Relaxed structures: Cs2KCo3Se6

Biaxial strain was applied to Cs2KCo3Se6 in the (100) plane. Positive strain is tensile. Indices refer to the conventional cell of the ordered crystal (C2/m). The atoms and the rest of the lattice relaxed, so that the only stress is the imposed one.

Cs2KCo3Se6 (C2/m), -2.4% biaxial strain in the (100) plane, relaxed in HSE06:
{"group": "C2/m", "cell": {"a": 6.507, "b": 10.859, "c": 7.801, "beta": 104.22}, "sites": [["Co", "2c", 0, 0, 0.5], ["Co", "4h", 0, 0.3334, 0.5], ["Cs", "4g", 0, 0.1681, 0], ["K", "2b", 0, 0.5, 0], ["Se", "4i", 0.2096, 0.5, 0.6574], ["Se", "8j", 0.2192, 0.1637, 0.6557]]}

Cs2KCo3Se6 (C2/m), -2.4% biaxial strain in the (100) plane, relaxed in PBEsol:
{"group": "C2/m", "cell": {"a": 6.518, "b": 10.845, "c": 7.544, "beta": 104.82}, "sites": [["Co", "2c", 0, 0, 0.5], ["Co", "4h", 0, 0.3331, 0.5], ["Cs", "4g", 0, 0.1679, 0], ["K", "2b", 0, 0.5, 0], ["Se", "4i", 0.2085, 0.5, 0.6539], ["Se", "8j", 0.2182, 0.1635, 0.6522]]}

Cs2KCo3Se6 (C2/m), -2.4% biaxial strain in the (100) plane, relaxed in r2SCAN:
{"group": "C2/m", "cell": {"a": 6.542, "b": 10.903, "c": 7.779, "beta": 104.36}, "sites": [["Co", "2c", 0, 0, 0.5], ["Co", "4h", 0, 0.3334, 0.5], ["Cs", "4g", 0, 0.1683, 0], ["K", "2b", 0, 0.5, 0], ["Se", "4i", 0.2085, 0.5, 0.6571], ["Se", "8j", 0.2188, 0.1634, 0.6548]]}

Cs2KCo3Se6 (C2/m), -1.2% biaxial strain in the (100) plane, relaxed in HSE06:
{"group": "C2/m", "cell": {"a": 6.464, "b": 10.993, "c": 7.896, "beta": 104.85}, "sites": [["Co", "2c", 0, 0, 0.5], ["Co", "4h", 0, 0.3335, 0.5], ["Cs", "4g", 0, 0.1674, 0], ["K", "2b", 0, 0.5, 0], ["Se", "4i", 0.2108, 0.5, 0.6559], ["Se", "8j", 0.2199, 0.1637, 0.6551]]}

Cs2KCo3Se6 (C2/m), -1.2% biaxial strain in the (100) plane, relaxed in PBEsol:
{"group": "C2/m", "cell": {"a": 6.466, "b": 10.978, "c": 7.637, "beta": 105.42}, "sites": [["Co", "2c", 0, 0, 0.5], ["Co", "4h", 0, 0.3332, 0.5], ["Cs", "4g", 0, 0.1674, 0], ["K", "2b", 0, 0.5, 0], ["Se", "4i", 0.2096, 0.5, 0.6523], ["Se", "8j", 0.2189, 0.1636, 0.6515]]}

Cs2KCo3Se6 (C2/m), -1.2% biaxial strain in the (100) plane, relaxed in r2SCAN:
{"group": "C2/m", "cell": {"a": 6.495, "b": 11.037, "c": 7.875, "beta": 104.98}, "sites": [["Co", "2c", 0, 0, 0.5], ["Co", "4h", 0, 0.3335, 0.5], ["Cs", "4g", 0, 0.1676, 0], ["K", "2b", 0, 0.5, 0], ["Se", "4i", 0.2099, 0.5, 0.6555], ["Se", "8j", 0.2198, 0.1634, 0.6542]]}

Cs2KCo3Se6 (C2/m), +1.2% biaxial strain in the (100) plane, relaxed in HSE06:
{"group": "C2/m", "cell": {"a": 6.385, "b": 11.26, "c": 8.087, "beta": 106.39}, "sites": [["Co", "2c", 0, 0, 0.5], ["Co", "4h", 0, 0.3338, 0.5], ["Cs", "4g", 0, 0.1662, 0], ["K", "2b", 0, 0.5, 0], ["Se", "4i", 0.2144, 0.5, 0.6528], ["Se", "8j", 0.2228, 0.1638, 0.654]]}

Cs2KCo3Se6 (C2/m), +1.2% biaxial strain in the (100) plane, relaxed in PBEsol:
{"group": "C2/m", "cell": {"a": 6.368, "b": 11.245, "c": 7.823, "beta": 106.88}, "sites": [["Co", "2c", 0, 0, 0.5], ["Co", "4h", 0, 0.3334, 0.5], ["Cs", "4g", 0, 0.1663, 0], ["K", "2b", 0, 0.5, 0], ["Se", "4i", 0.213, 0.5, 0.6493], ["Se", "8j", 0.2216, 0.1637, 0.6503]]}

Cs2KCo3Se6 (C2/m), +1.2% biaxial strain in the (100) plane, relaxed in r2SCAN:
{"group": "C2/m", "cell": {"a": 6.406, "b": 11.305, "c": 8.065, "beta": 106.49}, "sites": [["Co", "2c", 0, 0, 0.5], ["Co", "4h", 0, 0.3339, 0.5], ["Cs", "4g", 0, 0.1662, 0], ["K", "2b", 0, 0.5, 0], ["Se", "4i", 0.2139, 0.5, 0.6525], ["Se", "8j", 0.223, 0.1635, 0.6534]]}

Cs2KCo3Se6 (C2/m), +2.4% biaxial strain in the (100) plane, relaxed in HSE06:
{"group": "C2/m", "cell": {"a": 6.348, "b": 11.393, "c": 8.183, "beta": 107.35}, "sites": [["Co", "2c", 0, 0, 0.5], ["Co", "4h", 0, 0.334, 0.5], ["Cs", "4g", 0, 0.1657, 0], ["K", "2b", 0, 0.5, 0], ["Se", "4i", 0.217, 0.5, 0.6514], ["Se", "8j", 0.2251, 0.1638, 0.6536]]}

Cs2KCo3Se6 (C2/m), +2.4% biaxial strain in the (100) plane, relaxed in PBEsol:
{"group": "C2/m", "cell": {"a": 6.322, "b": 11.378, "c": 7.916, "beta": 107.79}, "sites": [["Co", "2c", 0, 0, 0.5], ["Co", "4h", 0, 0.3336, 0.5], ["Cs", "4g", 0, 0.1659, 0], ["K", "2b", 0, 0.5, 0], ["Se", "4i", 0.2153, 0.5, 0.6479], ["Se", "8j", 0.2237, 0.1638, 0.6499]]}

Cs2KCo3Se6 (C2/m), +2.4% biaxial strain in the (100) plane, relaxed in r2SCAN:
{"group": "C2/m", "cell": {"a": 6.364, "b": 11.439, "c": 8.161, "beta": 107.44}, "sites": [["Co", "2c", 0, 0, 0.5], ["Co", "4h", 0, 0.3342, 0.5], ["Cs", "4g", 0, 0.1656, 0], ["K", "2b", 0, 0.5, 0], ["Se", "4i", 0.2167, 0.5, 0.6509], ["Se", "8j", 0.2255, 0.1635, 0.6532]]}

Cs2KCo3Se6 (C2/m), +2.4% biaxial strain in the (100) plane, other dimensions held, relaxed in HSE06:
{"group": "C2/m", "cell": {"a": 6.436, "b": 11.393, "c": 8.184, "beta": 105.94}, "sites": [["Co", "2c", 0, 0, 0.5], ["Co", "4h", 0, 0.334, 0.5], ["Cs", "4g", 0, 0.1663, 0], ["K", "2b", 0, 0.5, 0], ["Se", "4i", 0.2132, 0.5, 0.6511], ["Se", "8j", 0.221, 0.164, 0.6519]]}

Cs2KCo3Se6 (C2/m), +2.4% biaxial strain in the (100) plane, other dimensions held, relaxed in PBEsol:
{"group": "C2/m", "cell": {"a": 6.428, "b": 11.378, "c": 7.915, "beta": 106.47}, "sites": [["Co", "2c", 0, 0, 0.5], ["Co", "4h", 0, 0.3336, 0.5], ["Cs", "4g", 0, 0.1665, 0], ["K", "2b", 0, 0.5, 0], ["Se", "4i", 0.2119, 0.5, 0.6473], ["Se", "8j", 0.2199, 0.1639, 0.6477]]}

Cs2KCo3Se6 (C2/m), +2.4% biaxial strain in the (100) plane, other dimensions held, relaxed in r2SCAN:
{"group": "C2/m", "cell": {"a": 6.462, "b": 11.439, "c": 8.161, "beta": 106.06}, "sites": [["Co", "2c", 0, 0, 0.5], ["Co", "4h", 0, 0.3341, 0.5], ["Cs", "4g", 0, 0.1663, 0], ["K", "2b", 0, 0.5, 0], ["Se", "4i", 0.2128, 0.5, 0.6508], ["Se", "8j", 0.2214, 0.1637, 0.6513]]}
